Relaxed structures: Cs2NaLi2Br5

The Na and Li atoms of Cs2NaLi2Br5 were arranged in different patterns on the sites that they share. All patterns used one cell of 20 atoms with 6 of these sites, and the atoms and the lattice relaxed.

Cs2NaLi2Br5 (C2/m), relaxed in PBEsol (GPAW):
{"group": "C2/m", "cell": {"a": 15.506, "b": 4.424, "c": 10.25, "beta": 115.98}, "sites": [["Br", "2d", 0, 0.5, 0.5], ["Br", "4i", 0.1022, 0.5, 0.9296], ["Br", "4i", 0.1386, 0, 0.3142], ["Cs", "4i", 0.1869, 0, 0.7248], ["Li", "4i", 0.0514, 0.5, 0.3006], ["Na", "2a", 0, 0, 0]]}

Cs2NaLi2Br5 (P1), Cm order, relaxed in PBEsol (GPAW):
20
Lattice="-7.7681 2.2277 0.3043 0.003 8.9215 -0.0032 -3.2247 -2.2283 -9.2673" pbc="T T T"
Li -3.249 2.215 -9.217
Li -3.247 6.676 -9.219
Br -4.953 0.001 -8.548
Br -4.952 4.462 -8.55
Cs -7.16 2.231 -6.761
Cs -7.158 6.692 -6.763
Br -2.302 2.231 -6.576
Br -2.301 6.692 -6.578
Li -3.578 0.001 -6.454
Li -3.577 4.462 -6.455
Br -5.336 0.002 -4.599
Br -5.334 4.463 -4.6
Na -7.395 4.458 -2.729
Na -7.393 8.919 -2.73
Br -1.121 0.001 -2.512
Br -1.12 4.462 -2.513
Cs -3.838 2.234 -2.193
Cs -3.837 6.695 -2.195
Br -5.984 4.47 -0.323
Br -5.983 8.931 -0.325

Cs2NaLi2Br5 (P-1), relaxed in r2SCAN (VASP):
{"group": "P-1", "cell": {"a": 8.466, "b": 9.637, "c": 9.882, "alpha": 100.08, "beta": 106.92, "gamma": 112.05}, "sites": [["Br", "2i", 0.0138, 0.3488, 0.3032], ["Br", "2i", 0.0795, 0.8033, 0.2893], ["Br", "2i", 0.2531, 0.0306, 0.0176], ["Br", "2i", 0.2684, 0.5705, 0.0706], ["Br", "2i", 0.4666, 0.2612, 0.4845], ["Cs", "2i", 0.3434, 0.5059, 0.7254], ["Cs", "2i", 0.3887, 0.9996, 0.7025], ["Li", "2i", 0.0679, 0.712, 0.9997], ["Li", "2i", 0.2215, 0.6159, 0.3113], ["Na", "2i", 0.112, 0.0929, 0.234]]}
